Relaxed structures: MgZn2O3

In MgZn2O3, every Zn atom was replaced by Co, Cd or Sn. Each began in the structure of MgZn2O3, and the atoms and the lattice relaxed within its symmetry.

MgCd2O3 (P3m1), relaxed in PBE:
{"group": "P3m1", "cell": {"a": 3.481, "c": 8.732}, "sites": [["Cd", "1a", 0, 0, 0.9851], ["Cd", "1c", "2/3", "1/3", 0.3395], ["Mg", "1b", "1/3", "2/3", 0.6666], ["O", "1a", 0, 0, 0.7304], ["O", "1b", "1/3", "2/3", 0.4412], ["O", "1c", "2/3", "1/3", 0.0872]]}

MgSn2O3 (P3m1), unstable to distortion according to a learned potential, relaxed in PBE:
{"group": "P3m1", "cell": {"a": 3.355, "c": 10.867}, "sites": [["Mg", "1b", "1/3", "2/3", 0.6663], ["O", "1a", 0, 0, 0.6923], ["O", "1b", "1/3", "2/3", 0.4632], ["O", "1c", "2/3", "1/3", 0.0832], ["Sn", "1a", 0, 0, 0.9825], ["Sn", "1c", "2/3", "1/3", 0.3625]]}

MgSn2O3 (P3m1), held on the lattice of MgZn2O3, relaxed in PBE:
{"group": "P3m1", "cell": {"a": 3.268, "c": 7.965}, "sites": [["Mg", "1b", "1/3", "2/3", 0.6932], ["O", "1a", 0, 0, 0.6736], ["O", "1b", "1/3", "2/3", 0.4529], ["O", "1c", "2/3", "1/3", 0.1118], ["Sn", "1a", 0, 0, 0.9601], ["Sn", "1c", "2/3", "1/3", 0.3584]]}
